Crystal record: Hf5Co (P4/mmm)

This crystal was derived from Ti5Ru (P4/mmm) by replacing Ru by Co, then replacing Ti by Hf.

We optimised the atoms and lattice with plane-wave r2SCAN, keeping the symmetry. For comparison we relaxed it with the hybrid HSE06, PBEsol and the machine-learned potential PET-OMat-S.

Computing times, on virtual CPUs of a shared AMD EPYC server
Method | k-points | One run
r2SCAN | 12×12×3 | 63 s on 1 CPU
PBEsol | 12×12×3 | 42 s on 1 CPU
r2SCAN+rVV10 | 12×12×3 | 41 s on 1 CPU
HISS | 10×10×3 | 47 s on 8 CPUs
HSE06 | 10×10×3 | 96 s on 8 CPUs
PET-OMat-S | n/a | under 1 s on 1 CPU
PBEsol+DMFT (w2dynamics) | 12×12×4 | not given
One run is the wall time to compute the 6-atom cell from scratch, at fixed geometry with those k-points, plus any analysis of its bands, orbitals and charges, which differs between methods. DMFT's k-points and times are for primitive cells, which can have fewer atoms, and one run covers its bands and all the iterations of its loop.

The properties listed below are for a state with no moment on Co. HSE06 tends to make a metal's bands too wide and its moments too large, so a GGA is often nearer to measurement. The density of states is a broadened average over interpolated bands, and can be 20% or more from the value at the Fermi level itself.

The crystal is tetragonal, P4/mmm (No. 123), with a = 3.171 Å, c = 11.873 Å. Its sites are Hf 1a (0, 0, 0), 2g (0, 0, 0.3694), 2h (1/2, 1/2, 0.1897); Co 1d (1/2, 1/2, 1/2).

At 0 K, r2SCAN finds no imaginary vibration at the zone centre.

Property | r2SCAN | HSE06 | PBEsol | PET-OMat-S
Formation energy (eV/atom) | −0.039 | 0.051 | −0.100 | −0.087
Volume per atom (Å³) | 19.90 | 20.21 | 19.27 | 20.04
Bulk modulus (GPa) | n/a | 120 | 125 | 106
Density of states at E_F (states/eV per atom) | 1.02 | 0.81 | 1.04 | n/a
Shear modulus (GPa) | n/a | 50 | 53 | 46
Debye temperature from elasticity (K) | n/a | 240 | 244 | 229
Highest phonon at Γ (cm⁻¹) | 164 | 175 | 163 | 155

It has no band gap in r2SCAN. It has none in HISS or HSE06 either. Dynamical mean-field theory (PBEsol+DMFT in w2dynamics; U = 7.3 eV and J = 0.88 eV on Co d) describes the paramagnet at 600 K. Such results depend on U and J. The paramagnet is a Fermi liquid. It has a mass enhancement of 1.2 and no large unscreened d moment.